Monoclinic MgZn2HgSe2Te2 from first principles

This crystal was derived from Cd3HgSe2Te2 (Amm2; itself made from CdTe by substitution) by replacing Cd by Zn, then replacing 33.3% of the Zn by Mg in an ordered pattern.

PBEsol: plane-wave DFT (VASP), gave the structure
HSE06: hybrid DFT (VASP), relaxed for itself
MACE-MPA-0: machine-learned potential, relaxed for itself

Computing times, on virtual CPUs of a shared AMD EPYC server
Method | k-points | One run
PBEsol (VASP) | 6×4×4 | not given
r2SCAN (GPAW) | 6×4×4 | 8 min on 8 CPUs
TASK (GPAW) | 6×4×4 | 10 min on 4 CPUs
B1WC (VASP) | 4×2×2 | not given
HSE06 (VASP) | 4×2×2 | not given
MACE-MPA-0 | n/a | under 1 s on 1 CPU
One run is the wall time to compute the 8-atom cell from scratch, at fixed geometry with those k-points, plus any analysis of its bands, orbitals and charges, which differs between methods. Semilocal runs correct the energies, forces and stresses of B1WC (VASP) and HSE06 (VASP) for a coarse k-mesh, and a single run's time leaves them out.

Spin-orbit coupling is left out of the properties listed below, though the crystal holds Hg and Te. The HSE06 k-mesh is coarse, which can put its gap about 0.05 eV off.

The crystal is monoclinic, Pm (No. 6), with a = 7.351 Å, b = 4.279 Å, c = 7.445 Å, β = 108.6°. Its sites are Se 1b (0.632, 1/2, 0.389), 1b (0.125, 1/2, 0.851); Mg 1b (0.489, 1/2, 0.020); Zn 1b (0.992, 1/2, 0.504), 1a (0.513, 0, 0.494); Te 1a (0.132, 0, 0.387), 1a (0.611, 0, 0.862); Hg 1a (0.006, 0, 0.994).

At 0 K, PBEsol finds no imaginary vibration at the zone centre. Its PBEsol energy of mixing from Zn3HgSe2Te2 and Mg3HgSe2Te2 in the Amm2 structure is +9 meV/atom.

Property | Method and value
Band gap (eV) | PBEsol gives 0.49, HSE06 gives 1.43
Formation energy (eV/atom) | PBEsol gives −0.522, HSE06 gives −0.715, MACE-MPA-0 gives −0.583
Volume per atom (Å³) | PBEsol gives 27.74, HSE06 gives 28.42, MACE-MPA-0 gives 29.45
Bulk modulus (GPa) | PBEsol gives 49, MACE-MPA-0 gives 42
Harmonic-mean electron mass (m_e) | PBEsol gives 0.059, HSE06 gives 0.109
Harmonic-mean hole mass (m_e) | PBEsol gives 0.16, HSE06 gives 0.25

In PBEsol the gap is direct; the valence edge is mainly Te p and Se p.